Relaxed structures: MnFeCo2Ge2

In MnFeCo2Ge2, every Ge atom was replaced by Si, As or Pb. Each began in the structure of MnFeCo2Ge2, and the atoms and the lattice relaxed within its symmetry.

MnFeCo2Ge2 (Pmc21), spin-polarized, relaxed in PBEsol (VASP):
{"group": "Pmc2_1", "cell": {"a": 3.729, "b": 6.984, "c": 5.533}, "sites": [["Co", "2a", 0, 0.308, 0.1521], ["Co", "2b", 0.5, 0.1879, 0.8395], ["Fe", "2b", 0.5, 0.4496, 0.4661], ["Ge", "2a", 0, 0.3723, 0.7427], ["Ge", "2b", 0.5, 0.1394, 0.2587], ["Mn", "2a", 0, 0.0508, 0.5409]]}

MnFeCo2Pb2 (Pmc21), held on the lattice of MnFeCo2Ge2, spin-polarized, relaxed in PBEsol (VASP):
{"group": "Pmc2_1", "cell": {"a": 3.729, "b": 6.984, "c": 5.533}, "sites": [["Co", "2a", 0, 0.3239, 0.1317], ["Co", "2b", 0.5, 0.174, 0.8661], ["Fe", "2b", 0.5, 0.496, 0.9502], ["Mn", "2a", 0, 0.0055, 0.0506], ["Pb", "2a", 0, 0.3406, 0.6819], ["Pb", "2b", 0.5, 0.1638, 0.3195]]}
